Relaxed structures: Eu2O2S

Films of Eu2O2S with (11-20) faces were cut to different thicknesses. Each has the bulk's composition, and bare surfaces. The in-plane lattice was held at the bulk's, and all atoms relaxed.

The (11-20) surface of Eu2O2S (P-3m1), 3.8 Å film, spin-polarized, relaxed in PBEsol:
10
Lattice="6.638 0 0 0 6.6507 0 0 0 14.9199" pbc="T T F"
S 0 3.325 6.449
O 2.516 1.077 6.528
O 4.122 5.573 6.528
Eu 4.747 1.067 6.706
Eu 1.891 5.584 6.706
Eu 1.891 2.259 8.213
Eu 4.747 4.392 8.213
O 4.122 2.248 8.392
O 2.516 4.403 8.392
S 0 0 8.471

The (11-20) surface of Eu2O2S (P-3m1), 5.8 Å film, spin-polarized, relaxed in PBEsol:
15
Lattice="6.638 0 0 0 6.6507 0 0 0 16.8397" pbc="T T F"
S 0 3.325 6.415
O 2.472 1.04 6.6
Eu 4.684 1.101 6.602
Eu 1.954 5.549 6.602
O 4.166 5.611 6.6
S 0 0 8.42
Eu 1.778 2.212 8.42
O 4.18 2.217 8.42
O 2.458 4.434 8.42
Eu 4.86 4.439 8.42
O 2.472 1.04 10.239
Eu 4.684 1.101 10.238
Eu 1.954 5.549 10.238
O 4.166 5.611 10.239
S 0 3.325 10.425

The (11-20) surface of Eu2O2S (P-3m1), 7.7 Å film, spin-polarized, relaxed in PBEsol:
20
Lattice="6.638 0 0 0 6.6507 0 0 0 18.7596" pbc="T T F"
S 0 3.325 6.419
O 2.495 1.052 6.578
Eu 4.701 1.095 6.638
Eu 1.937 5.556 6.638
O 4.143 5.598 6.578
S 0 0 8.392
Eu 1.826 2.224 8.358
Eu 4.812 4.427 8.358
O 4.196 2.209 8.454
O 2.442 4.442 8.454
O 2.442 1.117 10.305
O 4.196 5.534 10.305
Eu 4.812 1.101 10.401
S 0 3.325 10.368
Eu 1.826 5.549 10.401
Eu 1.937 2.23 12.122
Eu 4.701 4.42 12.122
O 4.143 2.273 12.182
O 2.495 4.378 12.182
S 0 0 12.341
